Relaxed structures: NaH

One point defect at a time was put into strained NaH: Na vacancy; H interstitial. The perfect cell has 32 atoms. Its lattice was held, and the atoms relaxed.

NaH (I4/mmm), under +0.5% of biaxial strain in the (001) plane, relaxed in PBEsol (GPAW):
{"group": "I4/mmm", "cell": {"a": 3.407, "c": 4.757}, "sites": [["H", "2b", 0, 0, 0.5], ["Na", "2a", 0, 0, 0]]}

A neutral Na vacancy in NaH (I4/mmm), under +0.5% of biaxial strain in the (001) plane, 32-atom cell, spin-polarized, relaxed in PBEsol (GPAW):
{"group": "I4/mmm", "cell": {"a": 9.637, "c": 9.515}, "sites": [["H", "4d", 0, 0.5, 0.25], ["H", "4e", 0, 0, 0.2659], ["H", "8f", 0.25, 0.25, 0.25], ["H", "8i", 0, 0.2679, 0], ["H", "8j", 0, 0.2497, 0.5], ["Na", "2b", 0, 0, 0.5], ["Na", "4c", 0, 0.5, 0], ["Na", "8h", 0.2463, 0.2463, 0], ["Na", "16n", 0, 0.2457, 0.2457]]}

A neutral H interstitial in NaH (I4/mmm), under +0.5% of biaxial strain in the (001) plane, 32-atom cell, spin-polarized, relaxed in PBEsol (GPAW):
33
Lattice="0 6.8147 4.7575 0 6.8147 -4.7575 -6.8147 0 4.7575" pbc="T T T"
Na -1.699 5.095 -2.357
H -3.415 6.795 -2.348
Na -1.699 8.504 -2.342
H -1.699 1.83 0.038
Na -3.383 3.43 0.037
Na -0.014 3.43 0.037
H -5.132 5.097 0.036
H -1.699 5.096 0.036
Na -3.384 6.763 0.035
Na -0.013 6.763 0.035
Na -6.727 6.942 0.034
H -1.699 8.363 0.034
H -5.107 8.504 0.036
Na -3.489 10.067 0.038
H -1.699 11.387 0.053
Na -5.105 1.69 2.415
H -6.791 3.396 2.415
H -3.415 3.4 2.421
Na -5.106 5.098 2.415
Na -1.699 5.099 2.429
H -6.797 6.795 2.41
H -3.421 6.798 2.414
Na -5.107 8.504 2.415
Na -1.699 8.505 2.413
H -6.797 10.214 2.421
H -3.421 10.211 2.415
Na -5.106 11.912 2.415
H -5.08 5.097 4.794
H -1.699 5.608 4.779
Na -3.485 6.942 4.791
H -5.105 8.504 4.794
Na -6.723 10.067 4.795
H -6.791 6.798 7.172
